Orthorhombic Sb3AlAs4 from first principles

Sb3AlAs4 was modelled from In3AlAs4 (Pmm2; itself made from InAs by substitution) by replacing In by Sb.

PBE: plane-wave DFT (GPAW), gave the structure
SevenNet-l3i5: machine-learned potential, relaxed for itself
PBEsol: plane-wave DFT (VASP), relaxed for itself

Computing times, on virtual CPUs of a shared server
Method | k-points | One run
PBE (GPAW) | 9×5×7 | 3.7 min on 2 CPUs
PBEsol (VASP) | 9×5×7 | not given
r2SCAN (VASP) | 9×5×7 | not given
HSE06+D3(BJ) (VASP) | 5×3×4 | not given
SevenNet-l3i5 | n/a | under 1 s on 1 CPU
One run is the wall time to compute the 8-atom cell from scratch, at fixed geometry with those k-points, plus any analysis of its bands, orbitals and charges, which differs between methods.

The cell's proportions changed by 81% as it relaxed. The density of states is a broadened average over interpolated bands, and can be 20% or more from the value at the Fermi level itself.

data_Sb3AlAs4
_symmetry_space_group_name_H-M 'Pmm2'
_symmetry_Int_Tables_number 25
_cell_length_a 4.057
_cell_length_b 11.289
_cell_length_c 4.403
_cell_angle_alpha 90
_cell_angle_beta 90
_cell_angle_gamma 90
loop_
_atom_site_label
_atom_site_fract_x
_atom_site_fract_y
_atom_site_fract_z
Al1 0.5 0.5 0.7078
As1 0 0 0.085
As2 0 0.5 0.0455
As3 0.5 0.2712 0.577
Sb1 0 0.2585 0.1678
Sb2 0.5 0 0.6721

Property | PBE | SevenNet-l3i5 | PBEsol
Formation energy (eV/atom) | −0.013 | −0.051 | −0.016
Volume per atom (Å³) | 25.21 | 25.27 | 23.62
Bulk modulus (GPa) | n/a | 34 | n/a
Density of states at E_F (states/eV per atom) | 0.19 | n/a | 0.21
Highest phonon at Γ (cm⁻¹) | n/a | 270 | n/a

It has no band gap in PBE, and the states at the Fermi level are mainly As p and Sb p.

At 0 K, SevenNet-l3i5 finds no imaginary vibration in a supercell of 32 atoms.